Crystal record: CaLu2Ru (P4/mmm)

CaLu2Ru was derived from CaY2Ru (P4/mmm) by replacing Y by Lu.

Method
We optimised the atoms and lattice with plane-wave r2SCAN in our DFT code, keeping the symmetry. For comparison we relaxed it with the hybrid HSE06 (our DFT code).

Computing times, on virtual CPUs of a shared AMD EPYC server
Method | k-points | One run
r2SCAN (our DFT code) | 11×11×4 | 45 s on 1 CPU
LAK (VASP) | 11×11×4 | not given
HSE06 (our DFT code) | 10×10×4 | 72 s on 6 CPUs
PBEsol+DMFT (w2dynamics) | 12×12×4 | not given
One run is the wall time to compute the 4-atom cell from scratch, at fixed geometry with those k-points, plus any analysis of its bands, orbitals and charges, which differs between methods. DMFT's k-points and times are for primitive cells, which can have fewer atoms, and one run covers its bands and all the iterations of its loop.

The plasma energy is the unscreened one, from the bands' slopes on the Fermi surface, which was sampled on a fine grid of its own, and not on the k-mesh. It is not the plasmon's energy, which is shifted by transitions between bands. Among metals that have been measured, Drude fits to optical data mostly come within 10% of such values for simple and noble metals. They are up to about 40% lower for transition metals and their compounds, and lower still for strongly correlated ones. The mean over directions is a root mean square. The resistivity is only the part that phonons cause in a perfect, ordered crystal, by the Boltzmann equation with harmonic phonons and no thermal expansion. In tests, half of 74 compounds measured 1.1 to 2 times r2SCAN's value, or 1.2 to 2.1 times PBEsol's, in part from their defects. A quarter measured more, carbides often several times as much, and a few about a third less than was computed. The mean over directions is the inverse of the mean conductivity, and is near a polycrystal's value. HSE06 tends to make a metal's bands too wide and its moments too large, so a GGA is often nearer to measurement.

Properties
Method | Formation energy (eV/atom) | Volume per atom (Å³) | Resistivity from phonons at 300 K (mean over directions), in μΩ cm | Drude plasma energy (mean over directions), in eV
r2SCAN | −0.296 | 26.48 | 10.4 | 3.46
HSE06 | −0.353 | 27.01 | n/a | n/a

It has no band gap in r2SCAN. It has none in HSE06 either. PBEsol in our DFT code disagrees on the resistivity from phonons at 300 K (mean over directions), giving 13.4 μΩ cm. MS-B86bl in the program VASP has no result, as its relaxation didn't settle in 14 steps. rMS-RPBEl in the program VASP has no result, as its relaxation didn't settle in 14 steps. Dynamical mean-field theory (PBEsol+DMFT in w2dynamics; U = 4.7 eV and J = 0.62 eV on Ru d; no 4f states) describes the paramagnet at 600 K. Such results depend on U and J. The paramagnet is a Fermi liquid. It has a mass enhancement of 1.0 and no large unscreened d moment.

Stability
At 0 K, r2SCAN finds no imaginary vibration in a supercell of 128 atoms.

Structure
The crystal is tetragonal (P4/mmm). Its primitive cell in fractional coordinates:
a, b, c = 3.379, 3.379, 9.28 Å; α, β, γ = 90°, 90°, 90°
Ca 0 0 0
Lu 0.5 0.5 0.3297
Lu 0.5 0.5 0.6703
Ru 0 0 0.5